Relaxed structures: TlGaF6

One point defect at a time was put into TlGaF6: F vacancy; Ga vacancy; Tl vacancy. The perfect cell has 32 atoms. Its lattice was held, and the atoms relaxed.

TlGaF6 (R-3), relaxed in r2SCAN+rVV10:
{"group": "R-3", "cell": {"a": 5.009, "c": 14.144}, "sites": [["F", "18f", 0.0066, 0.3099, 0.4225], ["Ga", "3b", 0, 0, 0.5], ["Tl", "3a", 0, 0, 0]]}

A neutral F vacancy in TlGaF6 (R-3), 32-atom cell, spin-polarized, relaxed in r2SCAN:
31
Lattice="5.1092 2.9498 -4.7139 5.1092 -2.9498 4.7139 0 -5.8996 -4.7139" pbc="T T T"
F 3.351 -3.08 -6.016
F 5.788 -1.291 -6.008
F 6.204 -4.356 -5.803
Tl 2.629 -1.461 -4.782
Tl 0.038 -5.875 -4.725
Tl 7.393 -1.728 -4.412
F 6.933 -6.072 -3.515
F 4.414 -4.282 -3.476
F 9.487 -4.238 -3.534
F 1.628 -2.876 -3.486
F 4.144 1.485 -3.472
F 1.765 -5.986 -3.433
F 4.376 -1.763 -3.423
F 6.845 0.226 -3.322
Ga 2.604 1.462 -2.395
Ga 2.59 -7.307 -2.339
Ga 4.748 -3.065 -2.12
F 6.002 -4.253 -1.454
F 8.61 -2.938 -1.373
F 6.184 -7.4 -1.312
F 3.348 -5.964 -1.308
F 5.767 -1.724 -1.292
F 0.762 -1.575 -1.265
F 3.406 0.136 -1.301
F 8.501 0.188 -1.267
F 3.318 -3.088 -1.061
Tl 5.159 -0.019 -0.036
F 4.396 -4.553 1.221
F 6.978 -2.841 1.21
F 4.117 -1.408 1.223
Ga 5.153 -5.853 2.311

A neutral F vacancy in TlGaF6 (R-3), 32-atom cell, spin-polarized, relaxed in PBEsol:
31
Lattice="5.1831 2.9925 -4.6976 5.1831 -2.9925 4.6976 0 -5.985 -4.6976" pbc="T T T"
F 3.374 -3.13 -5.991
F 5.889 -1.301 -6.009
F 6.298 -4.443 -5.743
Tl 2.678 -1.49 -4.763
Tl 0.034 -5.969 -4.707
Tl 7.52 -1.675 -4.442
F 7.01 -6.199 -3.499
F 9.649 -4.3 -3.541
F 1.632 -2.886 -3.486
F 4.49 -1.815 -3.469
F 4.191 1.523 -3.46
F 1.758 -6.104 -3.406
F 4.474 -4.355 -3.441
F 6.943 0.222 -3.288
Ga 2.642 1.472 -2.382
Ga 2.608 -7.418 -2.308
Ga 4.854 -3.087 -2.128
F 6.128 -4.266 -1.471
F 8.744 -3.013 -1.369
F 6.286 -7.545 -1.3
F 3.356 -6.056 -1.28
F 5.839 -1.72 -1.287
F 3.472 0.149 -1.291
F 8.636 0.203 -1.256
F 0.742 -1.613 -1.249
F 3.398 -3.094 -1.087
Tl 5.218 -0.019 -0.012
F 4.428 -4.636 1.218
F 7.109 -2.903 1.211
F 4.142 -1.413 1.226
Ga 5.216 -5.94 2.293

A neutral F vacancy in TlGaF6 (R-3), 32-atom cell, spin-polarized, relaxed in r2SCAN+rVV10:
31
Lattice="5.0092 2.892 -4.7146 5.0092 -2.892 4.7146 0 -5.7841 -4.7146" pbc="T T T"
F 3.346 -3.036 -6.015
F 5.636 -1.288 -5.992
F 6.065 -4.213 -5.815
Tl 2.592 -1.427 -4.79
Tl 0.028 -5.753 -4.713
Tl 7.228 -1.731 -4.389
F 6.84 -5.903 -3.519
F 4.285 -4.208 -3.493
F 9.236 -4.143 -3.52
F 1.624 -2.862 -3.485
F 4.085 1.393 -3.476
F 1.767 -5.811 -3.437
F 4.315 -1.701 -3.408
F 6.671 0.232 -3.332
Ga 2.548 1.427 -2.394
Ga 2.551 -7.153 -2.347
Ga 4.638 -3.031 -2.115
F 5.867 -4.245 -1.458
F 8.414 -2.812 -1.38
F 6.035 -7.203 -1.308
F 3.337 -5.835 -1.304
F 5.709 -1.722 -1.297
F 0.801 -1.522 -1.274
F 3.308 0.075 -1.305
F 8.295 0.144 -1.264
F 3.221 -3.007 -1.045
Tl 5.074 -0.03 -0.057
F 4.335 -4.414 1.207
F 6.781 -2.78 1.203
F 4.076 -1.424 1.231
Ga 5.058 -5.721 2.312

A neutral Ga vacancy in TlGaF6 (R-3), 32-atom cell, spin-polarized, relaxed in r2SCAN:
31
Lattice="5.1092 2.9498 -4.7139 5.1092 -2.9498 4.7139 0 -5.8996 -4.7139" pbc="T T T"
Ga 5.101 -0.101 -6.895
F 6.14 -4.457 -6.199
F 3.107 -2.943 -5.952
F 5.908 -1.43 -5.856
Tl 10.177 -5.894 -4.704
Tl 7.681 -1.706 -4.609
Tl 2.491 -1.475 -4.485
F 4.809 -3.863 -3.847
F 6.656 -3.308 -3.556
F 7.066 0.115 -3.612
F 1.79 -6.038 -3.54
F 6.763 -6.032 -3.546
F 9.483 -4.323 -3.373
F 4.374 -1.121 -3.381
F 3.972 1.621 -3.391
F 1.6 -2.979 -3.223
Ga 7.511 -7.259 -2.341
F 5.447 -1.383 -1.761
F 3.326 -6.083 -1.336
F 8.466 0.145 -1.333
F 5.974 -7.323 -1.249
F 3.177 0.313 -1.189
F 8.647 -3.069 -1.102
F 0.731 -1.667 -1.13
F 5.725 -4.476 -0.94
F 4.082 -3.421 -0.897
Tl 5.082 0.097 -0.18
F 4.164 -1.337 1.155
F 6.779 -2.754 1.315
F 4.25 -4.693 1.499
Ga 2.621 -1.486 2.225

A neutral Ga vacancy in TlGaF6 (R-3), 32-atom cell, spin-polarized, relaxed in PBEsol:
31
Lattice="5.1831 2.9925 -4.6976 5.1831 -2.9925 4.6976 0 -5.985 -4.6976" pbc="T T T"
Ga 5.186 -0.114 -6.852
F 6.262 -4.561 -6.197
F 3.108 -2.962 -5.918
F 6.022 -1.443 -5.82
Tl 5.14 -5.857 -4.881
Tl 10.328 -5.982 -4.682
Tl 7.831 -1.742 -4.62
Tl 2.496 -1.474 -4.453
F 4.955 -3.91 -3.87
F 7.205 0.074 -3.604
F 1.808 -6.171 -3.549
F 6.832 -6.11 -3.533
F 6.78 -3.308 -3.54
F 4.372 -1.129 -3.385
F 4.003 1.683 -3.374
F 9.661 -4.398 -3.349
F 1.627 -2.998 -3.183
Ga 7.6 -7.338 -2.328
F 5.385 -1.39 -1.727
F 3.374 -6.178 -1.365
F 8.627 0.159 -1.338
F 6.05 -7.437 -1.238
F 3.214 0.378 -1.165
F 8.789 -3.142 -1.086
F 0.716 -1.699 -1.099
F 5.835 -4.567 -0.932
F 4.187 -3.532 -0.893
F 4.213 -1.352 1.114
F 6.875 -2.764 1.307
F 4.306 -4.8 1.505
Ga 2.674 -1.531 2.196

A neutral Ga vacancy in TlGaF6 (R-3), 32-atom cell, spin-polarized, relaxed in r2SCAN+rVV10:
31
Lattice="5.0092 2.892 -4.7146 5.0092 -2.892 4.7146 0 -5.7841 -4.7146" pbc="T T T"
Ga 4.985 -0.082 -6.915
F 5.973 -4.301 -6.179
F 3.135 -2.91 -5.964
F 5.735 -1.432 -5.867
Tl 9.975 -5.771 -4.708
Tl 7.49 -1.657 -4.589
Tl 2.467 -1.469 -4.499
F 4.636 -3.84 -3.786
F 6.691 -5.898 -3.551
F 6.856 0.166 -3.62
F 1.782 -5.841 -3.522
F 6.486 -3.27 -3.549
F 9.218 -4.217 -3.392
F 4.349 -1.144 -3.387
F 3.949 1.519 -3.398
F 1.578 -2.974 -3.248
Ga 7.392 -7.145 -2.345
F 5.461 -1.375 -1.782
F 3.296 -5.957 -1.298
F 8.242 0.107 -1.316
F 5.863 -7.138 -1.243
F 0.772 -1.619 -1.16
F 3.106 0.215 -1.209
F 8.44 -2.944 -1.112
F 5.6 -4.356 -0.957
F 3.956 -3.289 -0.908
Tl 5.006 0.053 -0.18
F 4.113 -1.348 1.197
F 6.614 -2.72 1.309
F 4.183 -4.53 1.486
Ga 2.555 -1.432 2.248

A neutral Tl vacancy in TlGaF6 (R-3), 32-atom cell, spin-polarized, relaxed in r2SCAN:
{"group": "R-3", "cell": {"a": 10.218, "c": 14.142}, "sites": [["F", "18f", 0.0002, 0.648, 0.4199], ["F", "18f", 0.0041, 0.1529, 0.4229], ["F", "18f", 0.0099, 0.8252, 0.9054], ["F", "18f", 0.0119, 0.1814, 0.7561], ["Ga", "3b", 0, 0, 0.5], ["Ga", "9d", 0, 0.5, 0.5], ["Tl", "9e", 0, 0.5, 0]]}

A neutral Tl vacancy in TlGaF6 (R-3), 32-atom cell, spin-polarized, relaxed in PBEsol:
{"group": "R-3", "cell": {"a": 10.366, "c": 14.093}, "sites": [["F", "18f", 0.0007, 0.3581, 0.5877], ["F", "18f", 0.0067, 0.1796, 0.7596], ["F", "18f", 0.0079, 0.1535, 0.4229], ["F", "18f", 0.0087, 0.8173, 0.9029], ["Ga", "3b", 0, 0, 0.5], ["Ga", "9d", 0, 0.5, 0.5], ["Tl", "9e", 0, 0.5, 0]]}

A neutral Tl vacancy in TlGaF6 (R-3), 32-atom cell, spin-polarized, relaxed in r2SCAN+rVV10:
{"group": "R-3", "cell": {"a": 10.018, "c": 14.144}, "sites": [["F", "18f", 0.0029, 0.8481, 0.5773], ["F", "18f", 0.0042, 0.3488, 0.5769], ["F", "18f", 0.0078, 0.8242, 0.9077], ["F", "18f", 0.014, 0.1771, 0.7548], ["Ga", "3b", 0, 0, 0.5], ["Ga", "9d", 0, 0.5, 0.5], ["Tl", "9e", 0, 0.5, 0]]}
